Crystal record: LaCoSn6 (P4/mmm)

This crystal was derived from LaCoGa6 (P4/mmm) by replacing Ga by Al, then replacing Al by Sn.

How was it computed?
Structure relaxed by r2SCAN in a DFT program. Relaxed separately: the hybrid HSE06, PBEsol and the machine-learned potential PET-OMat-S.

Computing times, on virtual CPUs of a shared AMD EPYC server
Method | k-points | One run
r2SCAN | 8×8×4 | 70 s on 1 CPU
PBEsol | 8×8×4 | 40 s on 1 CPU
r2SCAN+rVV10 | 8×8×4 | 49 s on 1 CPU
HSE06 | 7×7×3 | 55 s on 4 CPUs
PET-OMat-S | n/a | under 1 s on 1 CPU
PBEsol+DMFT (w2dynamics) | 8×8×4 | not given
One run is the wall time to compute the 8-atom cell from scratch, at fixed geometry with those k-points, plus any analysis of its bands, orbitals and charges, which differs between methods. DMFT's k-points and times are for primitive cells, which can have fewer atoms, and one run covers its bands and all the iterations of its loop.

A machine-learned potential finds that this structure, once disturbed, distorts and gains at least 76 meV per atom. The properties listed below are for a state with no moment on Co. HSE06 tends to make a metal's bands too wide and its moments too large, so a GGA is often nearer to measurement. The density of states is a broadened average over interpolated bands, and can be 20% or more from the value at the Fermi level itself.

Where are the atoms?
The crystal is tetragonal, P4/mmm (No. 123), with a = 4.470 Å, c = 10.528 Å. Its sites are Co 1b (0, 0, 1/2); Sn 2h (1/2, 1/2, 0.1422), 4i (0, 1/2, 0.3546); La 1a (0, 0, 0).

What does the calculation predict?
Property | Method and value
Formation energy (eV/atom) | r2SCAN gives −0.047, HSE06 gives −0.017, PBEsol gives −0.166, PET-OMat-S gives −0.149
Volume per atom (Å³) | r2SCAN gives 26.29, HSE06 gives 26.10, PBEsol gives 25.60, PET-OMat-S gives 26.88
Density of states at E_F (states/eV per atom) | r2SCAN gives 0.88, HSE06 gives 0.56, PBEsol gives 0.91
Highest phonon at Γ (cm⁻¹) | HSE06 gives 164, PBEsol gives 169, PET-OMat-S gives 152

It has no band gap in r2SCAN, and the states at the Fermi level are mainly Sn p and Co d. It has none in HSE06 either. Dynamical mean-field theory (PBEsol+DMFT in w2dynamics; U = 7.3 eV and J = 0.88 eV on Co d; no 4f states) describes the paramagnet at 600 K. Such results depend on U and J. The paramagnet is a Fermi liquid. It has a mass enhancement of 1.2 and no large unscreened d moment.

What is known of its stability?
At 0 K, PBEsol finds it unstable against strain.